Crystal record: Ca2LuS3 (P-3m1)

Ca2LuS3 was built from Ca2YS3 (P-3m1) by replacing Y by Lu.

Structure relaxed by PBEsol in our DFT code. Relaxed separately: the hybrid HSE06 (our DFT code), the machine-learned potential PET-OMat-S and SCAN+rVV10 (VASP).

Computing times, on virtual CPUs of a shared AMD EPYC server
Method | k-points | One run
PBEsol (our DFT code) | 11×11×4 | 13 s on 1 CPU
SCAN+rVV10 (VASP) | 11×11×4 | not given
r2SCAN (our DFT code) | 11×11×4 | 24 s on 1 CPU
HSE06 (our DFT code) | 9×9×3 | 1.7 min on 6 CPUs
PET-OMat-S | n/a | under 1 s on 1 CPU
One run is the wall time to compute the 6-atom cell from scratch, at fixed geometry with those k-points, plus any analysis of its bands, orbitals and charges, which differs between methods.

The formation energy's elemental references include the S8 molecule. HSE06 tends to make a metal's bands too wide and its moments too large, so a GGA is often nearer to measurement. SCAN+rVV10 is the meta-GGA SCAN with nonlocal correlation for dispersion forces. The density of states is a broadened average over interpolated bands, and can be 20% or more from the value at the Fermi level itself.

Trigonal, P-3m1 (No. 164), with a = 3.873 Å, c = 9.612 Å
S 1b (0, 0, 1/2), 2d (2/3, 1/3, 0.156)
Ca 2d (1/3, 2/3, 0.331)
Lu 1a (0, 0, 0)

Property | Method and value
Formation energy (eV/atom) | PBEsol gives −2.139, HSE06 gives −2.205, PET-OMat-S gives −2.058, SCAN+rVV10 gives −2.372
Volume per atom (Å³) | PBEsol gives 20.82, HSE06 gives 21.58, PET-OMat-S gives 21.75, SCAN+rVV10 gives 21.29
Bulk modulus (GPa) | PBEsol gives 76, PET-OMat-S gives 66
Density of states at E_F (states/eV per atom) | PBEsol gives 0.21, HSE06 gives 0.19, SCAN+rVV10 gives 0.21
Shear modulus (GPa) | PBEsol gives 51, PET-OMat-S gives 45
Debye temperature from elasticity (K) | PBEsol gives 397, PET-OMat-S gives 374
Highest phonon at Γ (cm⁻¹) | PBEsol gives 312, PET-OMat-S gives 294

It has no band gap in PBEsol, and the states at the Fermi level are mainly Lu d and Ca d. It has none in HSE06 either.

At 0 K, PBEsol finds no imaginary vibration at the zone centre.